Relaxed structures: Ta3WC3

Films of Ta3WC3 with (11-20) faces were cut to different thicknesses. Each has the bulk's composition, and bare surfaces. Indices refer to the conventional cell of the ordered crystal (R3m). The in-plane lattice was held at the bulk's, and all atoms relaxed.

The (11-20) surface of Ta3WC3 (R3m), 4.6 Å film, relaxed in r2SCAN:
21
Lattice="10.3462 0.0026 0 -0.9218 5.2649 0 0 0 16.073" pbc="T T F"
C 7.329 2.309 6.473
C -0.346 2.656 6.492
C 4.183 5.2 6.471
Ta 3.648 1.324 6.628
Ta 5.732 3.68 6.585
Ta 0.571 4.434 6.699
W 8.886 1.039 6.781
C 0.08 0.018 8.037
Ta 6.253 1.08 8.037
Ta 1.041 1.899 8.037
C 4.699 2.615 8.037
W 8.394 3.474 8.037
Ta 3.125 4.123 8.037
C 6.759 4.734 8.037
W 8.886 1.039 9.293
Ta 3.648 1.324 9.445
Ta 0.571 4.434 9.374
Ta 5.732 3.68 9.488
C 7.329 2.309 9.6
C -0.346 2.656 9.581
C 4.183 5.2 9.602

The (11-20) surface of Ta3WC3 (R3m), 4.6 Å film, relaxed in PBEsol:
21
Lattice="10.2888 0.0002 0 -0.9179 5.2426 0 0 0 16.073" pbc="T T F"
C 7.302 2.286 6.478
C -0.353 2.642 6.512
C 4.154 5.181 6.485
Ta 3.61 1.334 6.646
Ta 5.714 3.676 6.595
Ta 0.546 4.433 6.684
W 8.841 0.989 6.769
C 0.074 0.02 8.037
Ta 6.221 1.078 8.037
Ta 1.028 1.895 8.037
C 4.673 2.607 8.037
W 8.364 3.435 8.037
Ta 3.1 4.106 8.037
C 6.751 4.733 8.037
W 8.841 0.989 9.304
Ta 3.61 1.334 9.427
Ta 0.546 4.433 9.389
Ta 5.714 3.676 9.478
C 7.302 2.286 9.595
C -0.353 2.642 9.561
C 4.154 5.181 9.588

The (11-20) surface of Ta3WC3 (R3m), 6.1 Å film, relaxed in r2SCAN:
28
Lattice="10.3462 0.0026 0 -0.9218 5.2649 0 0 0 17.6095" pbc="T T F"
C 7.347 2.272 6.489
C -0.369 2.719 6.505
C 4.184 5.175 6.477
Ta 3.567 1.263 6.566
Ta 5.802 3.687 6.646
Ta 0.474 4.553 6.6
W 8.92 0.983 6.736
Ta 6.213 1.067 7.932
Ta 0.997 1.958 7.933
C 4.662 2.581 7.975
W 8.49 3.419 8.033
Ta 3.126 4.095 8.011
C 6.883 4.811 8.003
C 0.095 0.025 8.054
W 8.951 0.787 9.576
Ta 3.586 1.462 9.598
C 7.344 2.179 9.606
C -0.366 2.657 9.555
C 4.201 5.213 9.634
Ta 5.752 3.7 9.678
Ta 0.536 4.591 9.676
W 8.459 3.616 10.874
Ta 6.263 1.055 10.963
Ta 0.935 1.92 11.01
Ta 3.106 3.896 11.043
C 0.092 0.087 11.104
C 4.645 2.542 11.133
C 6.886 4.905 11.121

The (11-20) surface of Ta3WC3 (R3m), 6.1 Å film, relaxed in PBEsol:
28
Lattice="10.2888 0.0002 0 -0.9179 5.2426 0 0 0 17.6095" pbc="T T F"
C 7.313 2.258 6.491
C -0.373 2.703 6.516
C 4.136 5.159 6.481
Ta 3.566 1.318 6.562
Ta 5.763 3.672 6.649
Ta 0.496 4.522 6.621
W 8.863 0.948 6.742
Ta 6.179 1.061 7.949
Ta 0.994 1.935 7.943
C 4.626 2.575 7.994
W 8.441 3.388 8.035
Ta 3.101 4.085 8.017
C 6.847 4.791 8.018
C 0.094 0.015 8.058
W 8.9 0.767 9.574
Ta 3.56 1.464 9.592
C 7.306 2.169 9.591
C -0.365 2.636 9.552
C 4.167 5.196 9.616
Ta 5.72 3.683 9.661
Ta 0.535 4.556 9.666
W 8.404 3.57 10.868
Ta 6.222 1.051 10.96
Ta 0.955 1.901 10.988
Ta 3.107 3.94 11.047
C 0.086 0.082 11.094
C 4.595 2.537 11.128
C 6.854 4.879 11.118

The (11-20) surface of Ta3WC3 (R3m), 7.7 Å film, relaxed in r2SCAN:
35
Lattice="10.3462 0.0026 0 -0.9218 5.2649 0 0 0 19.146" pbc="T T F"
C 7.374 2.282 6.471
C -0.39 2.688 6.484
Ta 0.4 4.54 6.547
C 4.218 5.215 6.474
Ta 3.557 1.266 6.609
Ta 5.856 3.732 6.624
W 8.915 0.91 6.729
C 4.664 2.605 7.934
Ta 6.245 1.091 7.956
Ta 0.972 1.977 7.958
Ta 3.078 4.127 7.957
C 0.07 0.037 8.06
W 8.501 3.389 8.051
C 6.89 4.817 8.062
W 8.968 0.658 9.573
Ta 3.627 1.459 9.573
C 7.369 2.19 9.573
C -0.332 2.64 9.573
Ta 5.681 3.7 9.573
Ta 0.536 4.604 9.573
C 4.195 5.232 9.573
C 0.07 0.037 11.087
W 8.501 3.389 11.095
C 6.89 4.817 11.084
Ta 6.245 1.091 11.19
Ta 0.972 1.977 11.189
C 4.664 2.605 11.212
Ta 3.078 4.127 11.189
W 8.915 0.91 12.417
Ta 3.557 1.266 12.537
Ta 5.856 3.732 12.522
Ta 0.4 4.54 12.599
C 7.374 2.282 12.675
C -0.39 2.688 12.662
C 4.218 5.215 12.672

The (11-20) surface of Ta3WC3 (R3m), 7.7 Å film, relaxed in PBEsol:
35
Lattice="10.2888 0.0002 0 -0.9179 5.2426 0 0 0 19.146" pbc="T T F"
C 7.344 2.273 6.476
C -0.388 2.679 6.495
C 4.165 5.196 6.493
Ta 3.554 1.331 6.593
Ta 5.802 3.709 6.631
Ta 0.454 4.51 6.593
W 8.852 0.89 6.732
Ta 6.211 1.085 7.973
Ta 0.968 1.951 7.97
C 4.624 2.594 7.966
Ta 3.062 4.113 7.975
C 0.063 0.027 8.053
W 8.454 3.364 8.051
C 6.855 4.795 8.066
W 8.919 0.645 9.573
Ta 3.595 1.459 9.573
C 7.332 2.175 9.573
C -0.348 2.61 9.573
Ta 5.658 3.683 9.573
Ta 0.525 4.56 9.573
C 4.167 5.219 9.573
C 0.063 0.027 11.093
W 8.454 3.364 11.095
C 6.855 4.795 11.08
Ta 6.211 1.085 11.173
Ta 0.968 1.951 11.176
C 4.624 2.594 11.18
Ta 3.062 4.113 11.171
W 8.852 0.89 12.414
Ta 5.802 3.709 12.515
Ta 3.554 1.331 12.553
Ta 0.454 4.51 12.553
C 7.344 2.273 12.67
C -0.388 2.679 12.651
C 4.165 5.196 12.653
